Tetragonal RbCd2Hg2As3 from first principles

RbCd2Hg2As3 was modelled from CsHg4As3 (P4/mmm; itself made from CsCd4As3 by substitution) by replacing Cs by Rb, then replacing 50% of the Hg by Cd in an ordered pattern.

PBE: plane-wave DFT (Quantum ESPRESSO), gave the structure
LAK: meta-GGA DFT (VASP), at the PBE geometry

Computing times, on virtual CPUs of a shared server
Method | k-points | One run
PBE (Quantum ESPRESSO) | 7×7×5 | 2.2 min on 6 CPUs
LAK (VASP) | 7×7×5 | not given
HSE03 (VASP) | 4×4×3 | not given
One run is the wall time to compute the 8-atom cell from scratch, at fixed geometry with those k-points, plus any analysis of its bands, orbitals and charges, which differs between methods.

The density of states is a broadened average over interpolated bands, and can be 20% or more from the value at the Fermi level itself.

The crystal is tetragonal (P-4m2). Its primitive cell in extended XYZ format, in Å:
8
Lattice="5.1596 0 0 0 5.1596 0 0 0 8.2023" pbc="T T T"
As 2.58 2.58 5.384
As 2.58 2.58 2.818
As 0 0 0
Rb 0 0 4.101
Cd 2.58 0 6.835
Cd 0 2.58 1.367
Hg 0 2.58 6.53
Hg 2.58 0 1.672

Property | PBE | LAK
Formation energy (eV/atom) | −0.072 | n/a
Volume per atom (Å³) | 27.29 | n/a
Density of states within 0.4 eV of E_F (states/eV per atom) | 0.35 | 0.29

It has no band gap in PBE. Local-orbital PBE in the program SIESTA has no result, as it relaxes the crystal to another structure. The machine-learned potential MACE-MPA-0 has no result, as it relaxes the crystal to another structure.